Crystal record: RbLiTeF6 (P312)

RbLiTeF6 was modelled from RbLiTeCl6 (P312) by replacing Cl by F.

How was it computed?
r2SCAN: meta-GGA DFT (our DFT code), gave the structure
HSE06: hybrid DFT (VASP), relaxed for itself
PBEsol: plane-wave DFT (our DFT code), relaxed for itself

Computing times, on virtual CPUs of a shared AMD EPYC server
Method | k-points | One run
r2SCAN (our DFT code) | 6×6×5 | 48 s on 1 CPU
PBEsol (our DFT code) | 6×6×5 | 20 s on 1 CPU
HISS (our DFT code) | 3×3×3 | 62 s on 1 CPU
HSE06 (VASP) | 3×3×3 | not given
One run is the wall time to compute the 9-atom cell from scratch, at fixed geometry with those k-points, plus any analysis of its bands, orbitals and charges, which differs between methods. Semilocal runs correct the energies, forces and stresses of HISS (our DFT code) and HSE06 (VASP) for a coarse k-mesh, and a single run's time leaves them out.

A machine-learned potential finds that this structure, once disturbed, distorts and gains at least 10 meV per atom. Spin-orbit coupling is left out of the properties listed below, though the crystal holds Te. The HSE06 k-mesh is coarse, which can put its gap about 0.05 eV off.

Where are the atoms?
data_RbLiTeF6
_symmetry_space_group_name_H-M 'P312'
_symmetry_Int_Tables_number 149
_cell_length_a 5.497
_cell_length_b 5.497
_cell_length_c 6.125
_cell_angle_alpha 90
_cell_angle_beta 90
_cell_angle_gamma 120
loop_
_atom_site_label
_atom_site_fract_x
_atom_site_fract_y
_atom_site_fract_z
Li1 0.3333 0.6667 0.5
F1 0.0038 0.6229 0.3124
Rb1 0 0 0
Te1 0.6667 0.3333 0.5

What is known of its stability?
At 0 K, r2SCAN finds it unstable, with imaginary vibration at the zone centre (down to 127i cm⁻¹).

What does the calculation predict?
Band gap (eV): r2SCAN gives 4.23, HSE06 gives 5.12, PBEsol gives 3.89
Formation energy (eV/atom): r2SCAN gives −2.581, HSE06 gives −2.505, PBEsol gives −2.470
Volume per atom (Å³): r2SCAN gives 17.81, HSE06 gives 18.15, PBEsol gives 17.91
Bulk modulus (GPa): PBEsol gives 23

In r2SCAN the gap is indirect; the valence edge is mainly F p and Te s; the conduction edge is mainly Te p and F p. r2SCAN-L in the program VASP has no result, as it failed a test of convergence.